Crystal record: InAlSe3 (Cc)

InAlSe3 was modelled from GaAlSe3 (Cc; itself made from Ga2Se3 by substitution) by replacing Ga by In.

How was it computed?
VASP relaxed the cell in PBEsol, with PBE PAW potentials (Al, Se, In_d), a 450 eV cutoff, Gaussian smearing of 0.02 eV. That geometry also served for the hybrid HSE06 (VASP). A copy was also relaxed with the machine-learned potential MACE-MPA-0.

Computing times, on virtual CPUs of a shared server
Method | k-points | One run
PBEsol (VASP) | 4×4×4 | not given
r2SCAN+D3(BJ) (GPAW) | 4×4×4 | 3.9 min on 6 CPUs
HSE06 (VASP) | 3×3×2 | not given
MACE-MPA-0 | n/a | under 1 s on 1 CPU
One run is the wall time to compute the 10-atom cell from scratch, at fixed geometry with those k-points, plus any analysis of its bands, orbitals and charges, which differs between methods.

Where are the atoms?
data_InAlSe3
_symmetry_space_group_name_H-M 'Cc'
_symmetry_Int_Tables_number 9
_cell_length_a 6.817
_cell_length_b 12.058
_cell_length_c 6.744
_cell_angle_alpha 90
_cell_angle_beta 105.47
_cell_angle_gamma 90
loop_
_atom_site_label
_atom_site_fract_x
_atom_site_fract_y
_atom_site_fract_z
Al1 0.4994 0.0818 0.4987
In1 0.03 0.2465 0.5085
Se1 0.1639 0.429 0.3686
Se2 0.1478 0.0738 0.3603
Se3 0.1291 0.242 0.9114

Al has 4 Se at 2.33 to 2.45 Å; In has 4 Se at 2.53 to 2.65 Å.

What is known of its stability?
At 0 K, PBEsol finds no imaginary vibration at the zone centre.

What does the calculation predict?
Property | PBEsol | HSE06 | MACE-MPA-0
Band gap (eV) | 1.10 | 2.08 | n/a
Formation energy (eV/atom) | −0.646 | n/a | −0.695
Volume per atom (Å³) | 26.71 | n/a | 28.52
Bulk modulus (GPa) | 27 | n/a | 25
Harmonic-mean electron mass (m_e) | 0.156 | n/a | n/a
Shear modulus (GPa) | 16 | n/a | 15

In PBEsol the gap is indirect; the valence edge is mainly Se p; the conduction edge is mainly Se p and In s.